Relaxed structures: SrSO3

Films of SrSO3 with (010) faces were cut to different thicknesses. Each has the bulk's composition, and bare surfaces. The in-plane lattice was held at the bulk's, and all atoms relaxed.

The (010) surface of SrSO3 (P21/m), 5.3 Å film, relaxed in r2SCAN (VASP):
10
Lattice="6.2896 0.0042 0 -1.2178 4.2607 0 0 0 18.045" pbc="T T F"
O 2.758 3.747 6.6
S 3.894 3.98 7.544
O 5.219 1.229 7.785
Sr 0.884 2.792 7.946
O 3.306 3.487 8.931
O 1.766 0.778 9.114
Sr 4.188 1.473 10.099
O -0.147 3.036 10.26
S 1.178 0.285 10.501
O 2.314 0.518 11.445

The (010) surface of SrSO3 (P21/m), 5.3 Å film, relaxed in PBEsol (Quantum ESPRESSO):
10
Lattice="6.2547 0.0015 0 -1.2128 4.2332 0 0 0 18.045" pbc="T T F"
O 2.729 3.703 6.598
S 3.873 3.949 7.547
O 5.188 1.24 7.783
Sr 0.884 2.776 7.968
O 3.275 3.463 8.948
O 1.767 0.771 9.096
Sr 4.158 1.459 10.077
O -0.146 2.995 10.262
S 1.169 0.286 10.498
O 2.313 0.531 11.447

The (010) surface of SrSO3 (P21/m), 7.9 Å film, relaxed in r2SCAN (VASP):
15
Lattice="6.2896 0.0042 0 -1.2178 4.2607 0 0 0 20.6715" pbc="T T F"
O 2.785 3.89 6.598
S 3.953 3.963 7.548
O 5.372 1.177 7.916
Sr 1.024 2.731 7.887
O 3.368 3.368 8.87
O 1.883 0.7 9.127
S 1.047 0.247 10.336
Sr 4.252 1.382 10.336
O 0.026 2.985 10.336
O 1.883 0.7 11.545
O 3.368 3.368 11.801
O 5.372 1.177 12.755
Sr 1.024 2.731 12.785
S 3.953 3.963 13.124
O 2.785 3.89 14.074

The (010) surface of SrSO3 (P21/m), 10.5 Å film, relaxed in r2SCAN (VASP):
20
Lattice="6.2896 0.0042 0 -1.2178 4.2607 0 0 0 23.2981" pbc="T T F"
O 2.647 3.914 6.591
S 3.812 4.022 7.535
O 5.203 1.245 7.886
Sr 0.871 2.786 7.899
O 3.237 3.439 8.872
O 1.733 0.746 9.095
Sr 4.113 1.453 10.265
S 0.95 0.317 10.361
O -0.101 3.052 10.361
O 1.826 0.8 11.506
O 3.246 3.465 11.792
O 5.173 1.213 12.938
S 4.121 3.948 12.937
Sr 0.959 2.811 13.033
O 3.339 3.518 14.203
O 1.835 0.826 14.426
Sr 4.201 1.479 15.399
O -0.132 3.02 15.412
S 1.26 0.243 15.763
O 2.425 0.351 16.708
